Relaxed structures: CsZnI3

Films of CsZnI3 were cut with (001) or (110) faces. Each has the bulk's composition, and bare surfaces. Indices refer to the conventional cell of the ordered crystal (C2/m). The in-plane lattice was held at the bulk's, and all atoms relaxed.

CsZnI3 (C2/m), relaxed in HSE06 (VASP):
{"group": "C2/m", "cell": {"a": 13.509, "b": 10.957, "c": 6.411, "beta": 93.47}, "sites": [["Cs", "4i", 0.1804, 0, 0.7551], ["I", "4i", 0.1021, 0.5, 0.7828], ["I", "8j", 0.1211, 0.2107, 0.2379], ["Zn", "4g", 0, 0.3389, 0]]}

CsZnI3 (C2/m), relaxed in PBEsol (VASP):
{"group": "C2/m", "cell": {"a": 12.796, "b": 10.747, "c": 6.175, "beta": 92.11}, "sites": [["Cs", "4i", 0.1774, 0, 0.7546], ["I", "4i", 0.1078, 0.5, 0.7716], ["I", "8j", 0.1237, 0.21, 0.2461], ["Zn", "4g", 0, 0.3389, 0]]}

CsZnI3 (C2/m), relaxed in r2SCAN (VASP):
{"group": "C2/m", "cell": {"a": 13.123, "b": 10.919, "c": 6.293, "beta": 91.78}, "sites": [["Cs", "4i", 0.1791, 0, 0.7495], ["I", "4i", 0.1063, 0.5, 0.7753], ["I", "8j", 0.1204, 0.211, 0.2422], ["Zn", "4g", 0, 0.3388, 0]]}

CsZnI3 (C2/m), relaxed in LDA (SIESTA):
{"group": "C2/m", "cell": {"a": 12.27, "b": 10.604, "c": 5.919, "beta": 91.07}, "sites": [["Cs", "4i", 0.1739, 0, 0.7629], ["I", "4i", 0.1109, 0.5, 0.7542], ["I", "8j", 0.1279, 0.2105, 0.2588], ["Zn", "4g", 0, 0.3383, 0]]}

The (001) surface of CsZnI3 (C2/m), 12.3 Å film, relaxed in HSE06 (VASP):
20
Lattice="8.7022 -0.1528 0 -1.655 8.5448 0 0 0 22.2183" pbc="T T F"
I 2.719 0.721 6.323
I 6.807 5.589 6.323
Cs 6.96 1.31 6.537
I 2.524 5.035 6.503
Zn 2.531 2.736 7.902
Zn 4.79 5.426 7.902
I 4.792 3.131 9.295
Cs 0.398 6.821 9.393
I 0.469 2.685 9.475
I 4.484 7.466 9.475
I 3.144 0.438 12.744
I 7.159 5.22 12.744
Cs 7.23 1.084 12.825
I 2.836 4.774 12.923
Zn 2.838 2.478 14.316
Zn 5.097 5.168 14.316
I 5.104 2.869 15.715
Cs 0.668 6.594 15.681
I 0.821 2.315 15.895
I 4.909 7.183 15.895

The (001) surface of CsZnI3 (C2/m), 12.3 Å film, relaxed in PBEsol (VASP):
20
Lattice="8.3551 0.0007 0 -1.4438 8.2294 0 0 0 22.2183" pbc="T T F"
I 2.595 0.719 6.393
I 6.652 5.55 6.393
Cs 6.78 1.323 6.626
I 2.428 4.978 6.606
Zn 2.463 2.707 7.984
Zn 4.671 5.336 7.984
I 4.695 3.075 9.369
Cs 0.405 6.677 9.461
I 0.443 2.636 9.579
I 4.392 7.338 9.579
I 3.069 0.431 12.64
I 7.018 5.133 12.64
Cs 7.055 1.092 12.758
I 2.766 4.694 12.849
Zn 2.79 2.433 14.235
Zn 4.998 5.062 14.235
I 5.033 2.79 15.612
Cs 0.68 6.446 15.592
I 0.808 2.219 15.826
I 4.866 7.05 15.826

The (001) surface of CsZnI3 (C2/m), 12.3 Å film, relaxed in r2SCAN (VASP):
20
Lattice="8.5343 -0.0345 0 -1.5095 8.3998 0 0 0 22.2183" pbc="T T F"
I 2.709 0.729 6.336
I 6.775 5.571 6.336
Cs 6.94 1.304 6.515
I 2.522 5.014 6.546
Zn 2.546 2.724 7.936
Zn 4.782 5.386 7.936
I 4.794 3.107 9.336
I 0.506 2.641 9.522
Cs 0.441 6.762 9.458
I 4.511 7.41 9.522
I 3.077 0.483 12.696
I 7.081 5.251 12.696
Cs 7.147 1.131 12.76
I 2.794 4.786 12.882
Zn 2.806 2.506 14.283
Zn 5.041 5.168 14.283
I 5.066 2.878 15.672
Cs 0.648 6.588 15.704
I 0.813 2.321 15.882
I 4.879 7.163 15.882

The (001) surface of CsZnI3 (C2/m), 12.3 Å film, relaxed in LDA (SIESTA):
20
Lattice="8.1091 0.1133 0 -1.2903 8.0066 0 0 0 22.2183" pbc="T T F"
I 2.712 0.561 6.574
I 6.735 5.352 6.574
I 2.56 4.774 6.747
Cs 6.672 1.32 6.801
Zn 2.554 2.544 8.172
Zn 4.754 5.164 8.172
Cs 0.559 6.454 9.536
I 4.717 2.962 9.631
I 0.486 2.528 9.696
I 4.412 7.205 9.696
I 2.933 0.473 12.522
I 6.86 5.149 12.522
I 2.629 4.716 12.587
Cs 6.787 1.224 12.682
Zn 2.591 2.513 14.046
Zn 4.791 5.133 14.046
Cs 0.674 6.357 15.417
I 4.786 2.904 15.471
I 0.61 2.325 15.644
I 4.634 7.117 15.644

The (110) surface of CsZnI3 (C2/m), 8.2 Å film, relaxed in HSE06 (VASP):
10
Lattice="6.414 -0.0548 0 -0.3313 8.6955 0 0 0 19.8116" pbc="T T F"
I 1.471 3.197 6.34
Cs 1.544 6.834 7.685
I 5.119 0.314 8.223
Zn 0.026 2.613 8.345
I 4.904 4.632 9.127
I 1.449 2.51 10.685
Zn -0.088 4.583 11.467
I 1.233 6.828 11.588
Cs 4.808 0.308 12.127
I 4.881 3.944 13.472

The (110) surface of CsZnI3 (C2/m), 8.2 Å film, relaxed in PBEsol (VASP):
10
Lattice="6.1752 0.0042 0 -0.2417 8.3516 0 0 0 19.8116" pbc="T T F"
I 1.496 2.887 6.418
Cs 1.491 6.536 7.618
I 4.818 0.269 8.39
Zn 0.03 2.437 8.422
I 4.703 4.526 9.103
I 1.477 2.393 10.709
Zn -0.025 4.477 11.389
I 1.362 6.649 11.421
Cs 4.689 0.382 12.194
I 4.684 4.031 13.393

The (110) surface of CsZnI3 (C2/m), 8.2 Å film, relaxed in r2SCAN (VASP):
10
Lattice="6.2969 0.0155 0 -0.2314 8.5312 0 0 0 19.8116" pbc="T T F"
I 1.501 2.96 6.38
Cs 1.565 6.711 7.58
I 4.931 0.343 8.342
Zn 0.025 2.514 8.391
I 4.832 4.636 9.1
I 1.483 2.442 10.712
Zn -0.008 4.549 11.42
I 1.383 6.735 11.47
Cs 4.749 0.367 12.232
I 4.814 4.118 13.432

The (110) surface of CsZnI3 (C2/m), 8.2 Å film, relaxed in LDA (SIESTA):
10
Lattice="5.9199 0.0443 0 -0.1764 8.1102 0 0 0 19.8116" pbc="T T F"
I 1.623 2.615 6.532
Cs 1.407 6.308 7.543
Zn 0.075 2.266 8.497
I 4.527 0.197 8.575
I 4.465 4.407 9.036
I 1.506 2.353 10.776
I 1.443 6.563 11.236
Zn -0.025 4.45 11.315
Cs 4.563 0.452 12.269
I 4.347 4.145 13.28
